Computed properties of IrSb (F-43m)

This crystal was modelled from IrSb (P63/mmc) by relaxing it anew from the zinc blende structure.

Our DFT code relaxed the cell in r2SCAN, with our DFT code's soft PAW datasets, plane waves to 500 eV, Gaussian smearing of 0.1 eV. That geometry also served for the hybrid HSE06 (our DFT code). A copy was also relaxed with PBEsol (VASP) and the machine-learned potential PET-MAD-S 1.6.

Computing times, on virtual CPUs of a shared AMD EPYC server
Method | k-points | One run
r2SCAN (our DFT code) | 13×13×13 | 25 s on 1 CPU
r2SCAN (VASP) | 13×13×13 | not given
PBEsol (VASP) | 13×13×13 | not given
TM (VASP) | 13×13×13 | not given
r2SCAN+SOC (VASP) | 13×13×13 | not given
HSE06 (our DFT code) | 11×11×11 | 46 s on 6 CPUs
PET-MAD-S 1.6 | n/a | under 1 s on 1 CPU
One run is the wall time to compute the 2-atom cell from scratch, at fixed geometry with those k-points, plus any analysis of its bands, orbitals and charges, which differs between methods.

The Fermi velocity is from interpolated bands, which at times puts it 10 to 20% too low. HSE06 tends to make a metal's bands too wide and its moments too large, so a GGA is often nearer to measurement. The density of states is a broadened average over interpolated bands, and can be 20% or more from the value at the Fermi level itself.

Property | r2SCAN | HSE06 | PBEsol | PET-MAD-S 1.6
Formation energy (eV/atom) | 0.193 | n/a | 0.330 | 0.203
Volume per atom (Å³) | 25.30 | n/a | 25.01 | 25.65
Bulk modulus (GPa) | n/a | n/a | n/a | 111
Density of states at E_F (states/eV per atom) | 0.57 | 0.50 | 0.58 | n/a
Highest phonon at Γ (cm⁻¹) | n/a | n/a | 220 | 214
Mean Fermi velocity (10⁵ m/s) | 7.6 | 8.7 | 7.4 | n/a

It has no band gap in r2SCAN. It has none in HSE06 either.

A sample of this composition has been made, with a cell that fits P63/mmc (quoted by Liu et al., 2020).

At 0 K, PBEsol finds almost no stiffness against one strain. In r2SCAN another structure, of space group P63/mmc, lies 418 meV/atom lower.

data_IrSb
_symmetry_space_group_name_H-M 'F-43m'
_symmetry_Int_Tables_number 216
_cell_length_a 5.872
_cell_length_b 5.872
_cell_length_c 5.872
_cell_angle_alpha 90
_cell_angle_beta 90
_cell_angle_gamma 90
loop_
_atom_site_label
_atom_site_fract_x
_atom_site_fract_y
_atom_site_fract_z
Ir1 0 0 0
Sb1 0.25 0.25 0.75